Na2Ag2Sb4Se7S (Cm)

Na2Ag2Sb4Se7S was modelled from AgBiSe2 (R-3m) by replacing 12.5% of the Se by S in an ordered pattern, then replacing Bi by Sb, then replacing 50% of the Ag by Na in an ordered pattern.

Method
The geometry is from PBEsol (420 eV cutoff) under symmetry constraints. Single-point runs followed with the hybrid HSE06. Values from the machine-learned potential PET-OMat-S follow a separate relaxation.

Computing times, on virtual CPUs of a shared Intel Xeon (Granite Rapids) server
Method | k-points | One run
PBEsol | 4×4×4 | 3.3 min on 2 CPUs
r2SCAN+D3(BJ) | 4×4×4 | 3.7 min on 2 CPUs
HSE06 | 2×2×2 | 2.2 min on 6 CPUs
PET-OMat-S | n/a | under 1 s on 1 CPU
One run is the wall time to compute the 16-atom cell from scratch, at fixed geometry with those k-points, plus any analysis of its bands, orbitals and charges, which differs between methods.

The formation energy's elemental references include the S8 molecule.

Structure
The crystal is monoclinic (Cm). Its primitive cell in POSCAR format:
Na2Ag2Sb4Se7S
1.0
4.0316 2.3557 -6.6237
-0.0243 -4.6693 -6.6237
-4.064 2.3463 -6.6502
S Se Na Ag Sb
1 7 2 2 4
Direct
0.7588 0.7588 0.7455
0.2458 0.7431 0.2574
0.2512 0.2512 0.7403
0.7431 0.2458 0.2574
0.7537 0.2528 0.738
0.2489 0.2489 0.2481
0.2528 0.7537 0.738
0.747 0.747 0.2573
0.9991 0.9991 0.9984
0.5112 0.5112 0.9844
0.511 0.985 0.5161
0.985 0.511 0.5161
0.996 0.996 0.5019
0.4979 0.0003 0.0017
0.4982 0.4982 0.4976
0.0003 0.4979 0.0017

Properties
Property | PBEsol | HSE06 | PET-OMat-S
Band gap (eV) | 0.00 | 0.42 | n/a
Formation energy (eV/atom) | −0.393 | n/a | −0.395
Volume per atom (Å³) | 23.56 | n/a | 25.08

It has no band gap in PBEsol.

Stability
At 0 K, PET-OMat-S finds a vibration that is very soft or unstable. Its PBEsol energy of mixing from Ag4Sb4Se7S and Na4Sb4Se7S in the R3m structure is +14 meV/atom.